Computed properties of CdSr2O3 (C2/m)

This crystal was derived from BaSr2O3 (Immm) by rearranging the Sr and Ba atoms into a pattern of space group Imm2, then replacing Ba by Cd, then rearranging the Sr and Cd atoms into a pattern of space group C2/m.

Method
Structure relaxed by HSE06 in our DFT code. Also run on that structure: the hybrid DD-RSH-CAM+SOC (our DFT code). Relaxed separately: r2SCAN (our DFT code) and the machine-learned potential MACE-MPA-0.

Computing times, on virtual CPUs of a shared AMD EPYC server
Method | k-points | One run
HSE06 (our DFT code) | 5×5×4 | 2.7 min on 2 CPUs
HSE06 (VASP) | 3×3×3 | not given
r2SCAN (our DFT code) | 5×5×4 | 85 s on 1 CPU
mBJ (VASP) | 5×5×4 | not given
TASK (VASP) | 5×5×4 | not given
DD-RSH-CAM+SOC (our DFT code) | 3×3×2 | 6 min on 2 CPUs
MACE-MPA-0 | n/a | under 1 s on 1 CPU
One run is the wall time to compute the 12-atom cell from scratch, at fixed geometry with those k-points, plus any analysis of its bands, orbitals and charges, which differs between methods. One run of DD-RSH-CAM+SOC (our DFT code) leaves out the run for its permittivity. Semilocal runs correct the energies, forces and stresses of HSE06 (VASP) for a coarse k-mesh, and a single run's time leaves them out.

DD-RSH-CAM is a range-separated dielectric-dependent hybrid on PBE, with full exact exchange at short range and a share 1/ε∞ at long range. Its range is here the published mean, and isn't fitted. By the cell's electronic permittivity in r2SCAN, 1/ε∞ is 24.5%.

Properties
Band gap (eV): HSE06 gives 3.54, r2SCAN gives 2.66, DD-RSH-CAM+SOC gives 4.79
Formation energy (eV/atom): HSE06 gives −2.170, r2SCAN gives −2.383, MACE-MPA-0 gives −2.287
Volume per atom (Å³): HSE06 gives 15.59, r2SCAN gives 15.64, MACE-MPA-0 gives 16.14
Bulk modulus (GPa): MACE-MPA-0 gives 93
Harmonic-mean electron mass (m_e): r2SCAN gives 0.320
Shear modulus (GPa): MACE-MPA-0 gives 45
Debye temperature from elasticity (K): MACE-MPA-0 gives 368

In HSE06 the gap is indirect; the conduction edge is mainly Cd s and O s.

Stability
At 0 K, PBEsol in our DFT code finds no imaginary vibration at the zone centre. In HSE06 another ordering, of space group Immm, lies 6 meV/atom lower.

Structure
The crystal is monoclinic, C2/m (No. 12), with a = 6.143 Å, b = 10.649 Å, c = 6.072 Å, β = 109.6°. Its sites are O 8j (0.248, 0.3292, 0.258), 4i (0.260, 0, 0.256); Sr 2b (0, 1/2, 0), 2c (0, 0, 1/2), 4g (0, 0.1692, 0); Cd 4h (0, 0.3339, 1/2). Sr has 6 O at 2.47 to 2.56 Å; Cd has 6 O at 2.44 to 2.46 Å.